Computed properties of Zr2VC2N (P-3m1)

Zr2VC2N was derived from Zr2NbC2N (P-3m1; itself made from ZrC by substitution) by replacing Nb by V.

How was it computed?
We optimised the atoms and lattice with plane-wave r2SCAN in our DFT code, keeping the symmetry. For comparison we relaxed it with PBEsol (our DFT code).

Computing times, on virtual CPUs of a shared AMD EPYC server
Method | k-points | One run
r2SCAN (our DFT code) | 13×13×5 | 29 s on 1 CPU
PBEsol (our DFT code) | 13×13×5 | 21 s on 1 CPU
MS2 (VASP) | 13×13×5 | not given
OFR2 (VASP) | 13×13×5 | not given
HSE06 (our DFT code) | 11×11×4 | 33 s on 4 CPUs
PBEsol+DMFT (w2dynamics) | 18×18×6 | not given
One run is the wall time to compute the 6-atom cell from scratch, at fixed geometry with those k-points, plus any analysis of its bands, orbitals and charges, which differs between methods. DMFT's k-points and times are for primitive cells, which can have fewer atoms, and one run covers its bands and all the iterations of its loop.

The formation energy's elemental references include diamond-cubic C. The plasma energy is the unscreened one, from the bands' slopes on the Fermi surface, which was sampled on a fine grid of its own, and not on the k-mesh. It is not the plasmon's energy, which is shifted by transitions between bands. Among metals that have been measured, Drude fits to optical data mostly come within 10% of such values for simple and noble metals. They are up to about 40% lower for transition metals and their compounds, and lower still for strongly correlated ones. The mean over directions is a root mean square, and can be far from the value in any one direction: here the values in the basal plane and along c differ by a factor of up to 1.6. The resistivity is only the part that phonons cause in a perfect, ordered crystal, by the Boltzmann equation with harmonic phonons and no thermal expansion. In tests, half of 74 compounds measured 1.1 to 2 times r2SCAN's value, or 1.2 to 2.1 times PBEsol's, in part from their defects. A quarter measured more, carbides often several times as much, and a few about a third less than was computed. With a mean free path under about 3 nm a real metal's resistivity begins to saturate. That is left out, and may be why PBEsol puts titanium's and vanadium's about 25% high. Vanadium's is 60% high in r2SCAN, which makes its coupling too strong. The mean over directions is the inverse of the mean conductivity, and is near a polycrystal's value.

What does the calculation predict?
Method | Formation energy (eV/atom) | Volume per atom (Å³) | Resistivity from phonons at 300 K (mean over directions), in μΩ cm | Drude plasma energy (mean over directions), in eV
r2SCAN | −1.181 | 11.33 | 92.4 | 3.41
PBEsol | −1.107 | 11.07 | 55.1 | 3.38

It has no band gap in r2SCAN, and the states at the Fermi level are mainly V d and Zr d. It has none in HSE06 either. Dynamical mean-field theory (PBEsol+DMFT in w2dynamics; U = 5.8 eV and J = 0.64 eV on V d; a static U of 6 eV on N p) describes the paramagnet at 600 K. Such results depend on U and J, and some true Mott insulators stay metals. The paramagnet is a Fermi liquid. It has a mass enhancement of 1.2 and no large unscreened d moment.

What is known of its stability?
At 0 K, r2SCAN finds no imaginary vibration in a supercell of 300 atoms.

Where are the atoms?
The crystal is trigonal (P-3m1). Its primitive cell in fractional coordinates:
a, b, c = 3.198, 3.198, 7.677 Å; α, β, γ = 90°, 90°, 120°
C 0.6667 0.3333 0.1484
C 0.3333 0.6667 0.8516
N 0 0 0.5
Zr 0.6667 0.3333 0.6839
Zr 0.3333 0.6667 0.3161
V 0 0 0